Cubic Mn6Au8Zn15 from first principles

The starting structure is that of Be15Zr6Pd8 (Fm-3m), with Zr replaced by Mn, Pd replaced by Au, and Be replaced by Zn.

Method
VASP relaxed the atoms and the lattice in PBE, with PBE PAW potentials (Mn_pv, Zn, Au), a 520 eV cutoff, Gaussian smearing of 0.1 eV and 4×4×4 k-points along the computed cell's own vectors. The spins are collinear and spin–orbit coupling is left out, so no moment has an orbital part. An atom's moment is the part within a sphere round it, so the atoms' moments needn't add up to the cell's. In a test, such moments on V to Ni lay typically 0.2 to 0.4 μB from measured ordered moments. In a test, a search of spin orders like the one below ended with antiparallel spins for three in four known antiferromagnets, and with parallel ones for seven in eight ferromagnets.

Computing times, on virtual CPUs of a shared server
Method | k-points | Work | Runs | Total CPU time
PBE (VASP) | 4×4×4 | 1 cell of 29 atoms, relaxed | 18 | 16 h
A total includes any relaxation, mostly from another method's geometry, and further runs for band edges, spin states, other properties or references, whose cells and meshes can differ.

A machine-learned potential finds that the relaxed structure, once disturbed, distorts and gains about 13 meV per atom or more. The atoms moved far, or the cell changed much in shape, as it relaxed. So its bonds may not be those of the starting structure. The PBE formation energy is against the pure elements, each relaxed by the same method, and has no fitted corrections. In a test on known compounds, such values lay typically 0.05 eV per atom from measured enthalpies, and over 0.18 in one case of ten. It doesn't show whether the crystal is stable against other compounds.

Results
Property | Method and value
Net spin moment of the 29-atom cell | PBE gives 21.78 μB
Formation energy | PBE gives −0.026 eV/atom
Volume | PBE gives 16.34 Å³ per atom

In PBE the state given has parallel spins, and no gap or one of under 0.1 eV. Its spins started with sizes of 4 μB on Mn. The crystal was first relaxed from a start with parallel spins, and two other patterns of signs were then tried at that geometry. The first state is the one given. The nearest other had antiparallel spins that don't cancel, with a net moment of 14.26 μB for this cell, and lay 36 meV per atom of Mn above it. An order that wasn't tried may lie lower. The relaxation kept the symmetry of the atoms and their starting spins. Any distortions of under 0.02 Å were then averaged out.

Structure
The crystal is cubic (Fm-3m). Its 29-atom cell in extended XYZ format, in Å:
29
Lattice="0 6.1878 6.1878 6.1878 0 6.1878 6.1878 6.1878 0" pbc="T T T"
Mn 9.28 6.188 6.188
Mn 3.096 6.188 6.188
Mn 6.188 9.28 6.188
Mn 6.188 3.096 6.188
Mn 6.188 6.188 9.28
Mn 6.188 6.188 3.096
Zn 10.889 10.889 10.889
Zn 1.487 1.487 1.487
Zn 7.674 7.674 10.889
Zn 7.674 10.889 7.674
Zn 4.701 4.701 1.487
Zn 4.701 1.487 4.701
Zn 10.889 7.674 7.674
Zn 1.487 4.701 4.701
Zn 6.188 3.094 3.094
Zn 0 3.094 3.094
Zn 3.094 6.188 3.094
Zn 3.094 0 3.094
Zn 3.094 3.094 6.188
Zn 3.094 3.094 0
Zn 6.188 6.188 6.188
Au 7.828 7.828 7.828
Au 4.547 4.547 4.547
Au 4.547 4.547 7.828
Au 4.547 7.828 4.547
Au 7.828 7.828 4.547
Au 7.828 4.547 7.828
Au 7.828 4.547 4.547
Au 4.547 7.828 7.828

Spin moments in μB, in the same order of atoms:
PBE: 3.59 3.59 3.59 3.59 3.59 3.59 −0.04 −0.04 −0.04 −0.04 −0.04 −0.04 −0.04 −0.04 −0.03 −0.03 −0.03 −0.03 −0.03 −0.03 −0.01 0.01 0.01 0.01 0.01 0.01 0.01 0.01 0.01